Relaxed structures: Ir4Ni

Films of Ir4Ni with (100) faces were cut to different thicknesses. Each has the bulk's composition, and bare surfaces. Indices refer to the conventional cell of the ordered crystal (I4/m). On the cubic axes of the simpler crystal in which Ni and Ir aren't told apart, (100) is of the type {310}. The in-plane lattice was held at the bulk's, and all atoms relaxed.

The (100) surface of Ir4Ni (I4/m), 6.0 Å film, relaxed in r2SCAN:
10
Lattice="5.9867 0 0 0 3.7808 0 0 0 18.3837" pbc="T T F"
Ir 0.582 1.89 6.612
Ir 4.844 0 7.189
Ni 3.026 1.89 7.728
Ir 1.253 0 8.278
Ir 5.399 1.89 8.905
Ir 3.582 0 9.479
Ir 1.741 1.89 10.106
Ni 5.954 0 10.656
Ir 4.137 1.89 11.194
Ir 2.412 0 11.771

The (100) surface of Ir4Ni (I4/m), 6.0 Å film, relaxed in PBEsol:
10
Lattice="5.9659 0 0 0 3.7659 0 0 0 18.3837" pbc="T T F"
Ir 0.576 1.883 6.62
Ir 4.82 0 7.193
Ni 3.008 1.883 7.747
Ir 1.25 0 8.272
Ir 5.381 1.883 8.912
Ir 3.569 0 9.472
Ir 1.733 1.883 10.111
Ni 5.941 0 10.637
Ir 4.129 1.883 11.191
Ir 2.407 0 11.764

The (100) surface of Ir4Ni (I4/m), 8.9 Å film, relaxed in r2SCAN:
15
Lattice="5.9867 0 0 0 3.7808 0 0 0 21.3668" pbc="T T F"
Ir 0.569 1.89 6.623
Ir 4.857 0 7.172
Ni 3.03 1.89 7.697
Ir 1.259 0 8.273
Ir 5.356 1.89 8.916
Ir 3.564 0 9.471
Ir 1.792 1.89 10.082
Ni 0 0 10.683
Ir 4.196 1.89 11.285
Ir 2.423 0 11.896
Ir 0.631 1.89 12.451
Ir 4.728 0 13.094
Ni 2.958 1.89 13.67
Ir 1.13 0 14.194
Ir 5.418 1.89 14.744

The (100) surface of Ir4Ni (I4/m), 8.9 Å film, relaxed in PBEsol:
15
Lattice="5.9659 0 0 0 3.7659 0 0 0 21.3668" pbc="T T F"
Ir 0.568 1.883 6.636
Ir 4.834 0 7.183
Ni 3.014 1.883 7.718
Ir 1.255 0 8.274
Ir 5.339 1.883 8.924
Ir 3.552 0 9.475
Ir 1.782 1.883 10.084
Ni 0 0 10.683
Ir 4.184 1.883 11.283
Ir 2.414 0 11.892
Ir 0.627 1.883 12.443
Ir 4.712 0 13.093
Ni 2.952 1.883 13.649
Ir 1.132 0 14.184
Ir 5.398 1.883 14.731

The (100) surface of Ir4Ni (I4/m), 11.9 Å film, relaxed in r2SCAN:
20
Lattice="5.9867 0 0 0 3.7808 0 0 0 24.3499" pbc="T T F"
Ir 0.558 1.89 6.616
Ir 4.849 0 7.174
Ni 3.029 1.89 7.702
Ir 1.266 0 8.257
Ir 5.356 1.89 8.906
Ir 3.558 0 9.483
Ir 1.797 1.89 10.067
Ni 0.005 0 10.66
Ir 4.207 1.89 11.283
Ir 2.377 0 11.896
Ir 0.616 1.89 12.454
Ir 4.773 0 13.067
Ni 2.988 1.89 13.69
Ir 1.196 0 14.283
Ir 5.423 1.89 14.867
Ir 3.624 0 15.444
Ir 1.727 1.89 16.092
Ni 5.951 0 16.648
Ir 4.131 1.89 17.176
Ir 2.436 0 17.734

The (100) surface of Ir4Ni (I4/m), 11.9 Å film, relaxed in PBEsol:
20
Lattice="5.9659 0 0 0 3.7659 0 0 0 24.3499" pbc="T T F"
Ir 0.558 1.883 6.635
Ir 4.826 0 7.189
Ni 3.015 1.883 7.727
Ir 1.259 0 8.266
Ir 5.34 1.883 8.921
Ir 3.547 0 9.49
Ir 1.788 1.883 10.076
Ni 0.007 0 10.666
Ir 4.191 1.883 11.285
Ir 2.371 0 11.894
Ir 0.613 1.883 12.456
Ir 4.758 0 13.065
Ni 2.977 1.883 13.684
Ir 1.195 0 14.274
Ir 5.403 1.883 14.86
Ir 3.609 0 15.429
Ir 1.724 1.883 16.084
Ni 5.935 0 16.623
Ir 4.123 1.883 17.161
Ir 2.426 0 17.714

The (100) surface of Ir4Ni (I4/m), 14.9 Å film, relaxed in r2SCAN:
25
Lattice="5.9867 0 0 0 3.7808 0 0 0 27.333" pbc="T T F"
Ir 0.558 1.89 6.61
Ir 4.847 0 7.167
Ni 3.027 1.89 7.698
Ir 1.263 0 8.25
Ir 5.356 1.89 8.9
Ir 3.555 0 9.475
Ir 1.797 1.89 10.067
Ni 0 0 10.657
Ir 4.209 1.89 11.278
Ir 2.379 0 11.888
Ir 0.611 1.89 12.462
Ir 4.782 0 13.053
Ni 2.994 1.89 13.666
Ir 1.205 0 14.28
Ir 5.377 1.89 14.871
Ir 3.609 0 15.445
Ir 1.778 1.89 16.055
Ni 0 0 16.676
Ir 4.19 1.89 17.266
Ir 2.432 0 17.858
Ir 0.631 1.89 18.433
Ir 4.724 0 19.083
Ni 2.96 1.89 19.635
Ir 1.14 0 20.166
Ir 5.429 1.89 20.723

The (100) surface of Ir4Ni (I4/m), 14.9 Å film, relaxed in PBEsol:
25
Lattice="5.9659 0 0 0 3.7659 0 0 0 27.333" pbc="T T F"
Ir 0.558 1.883 6.634
Ir 4.825 0 7.187
Ni 3.013 1.883 7.727
Ir 1.257 0 8.264
Ir 5.34 1.883 8.92
Ir 3.544 0 9.487
Ir 1.788 1.883 10.08
Ni 0.002 0 10.668
Ir 4.194 1.883 11.285
Ir 2.372 0 11.893
Ir 0.608 1.883 12.468
Ir 4.766 0 13.056
Ni 2.983 1.883 13.666
Ir 1.201 0 14.277
Ir 5.359 1.883 14.865
Ir 3.594 0 15.44
Ir 1.772 1.883 16.048
Ni 5.965 0 16.665
Ir 4.178 1.883 17.253
Ir 2.422 0 17.846
Ir 0.626 1.883 18.413
Ir 4.71 0 19.069
Ni 2.954 1.883 19.606
Ir 1.141 0 20.146
Ir 5.409 1.883 20.699
